Computed properties of YSc6GaN8 (Pmm2)

This crystal was modelled from YSc6InN8 (Pmm2; itself made from ScN by substitution) by replacing In by Ga.

Structure relaxed by PBE in the program VASP. Also run on that structure: the hybrid HSE06 (VASP). Relaxed separately: the machine-learned potential MACE-MPA-0.

Computing times, on virtual CPUs of a shared server
Method | k-points | One run
PBE (VASP) | 8×5×2 | 3.7 min on 4 CPUs
HSE06 (VASP) | 4×3×1 | 6.5 min on 8 CPUs
MACE-MPA-0 | n/a | under 1 s on 1 CPU
One run is the wall time to compute the 16-atom cell from scratch, at fixed geometry with those k-points, plus any analysis of its bands, orbitals and charges, which differs between methods.

The crystal is orthorhombic (Pmm2). Its primitive cell in extended XYZ format, in Å:
16
Lattice="-3.2097 0 0 0 -4.579 0 0 0 12.8121" pbc="T T T"
N 0 -2.289 12.753
N -1.605 0 11.246
N 0 -2.289 9.704
N -1.605 0 8.155
N 0 -2.289 6.429
N -1.605 0 4.682
N 0 -2.289 3.144
N -1.605 0 1.541
Sc 0 0 12.771
Sc 0 0 9.714
Sc -1.605 -2.289 8.123
Sc -1.605 -2.289 4.73
Sc 0 0 3.127
Sc -1.605 -2.289 1.531
Y 0 0 6.423
Ga -1.605 -2.289 11.236

Y has 6 N at 2.29 to 2.37 Å; Sc has 6 N at 2.21 to 2.34 Å; Ga has 6 N at 2.21 to 2.29 Å.

Band gap (eV): PBE gives 0.21, HSE06 gives 1.21
Formation energy (eV/atom): PBE gives −1.599, MACE-MPA-0 gives −1.640
Volume per atom (Å³): PBE gives 11.77, MACE-MPA-0 gives 11.74

The PBE gap is so narrow that the bands may be crossed or inverted.

At 0 K, MACE-MPA-0 finds it unstable, with imaginary vibration at the zone centre (down to 119i cm⁻¹).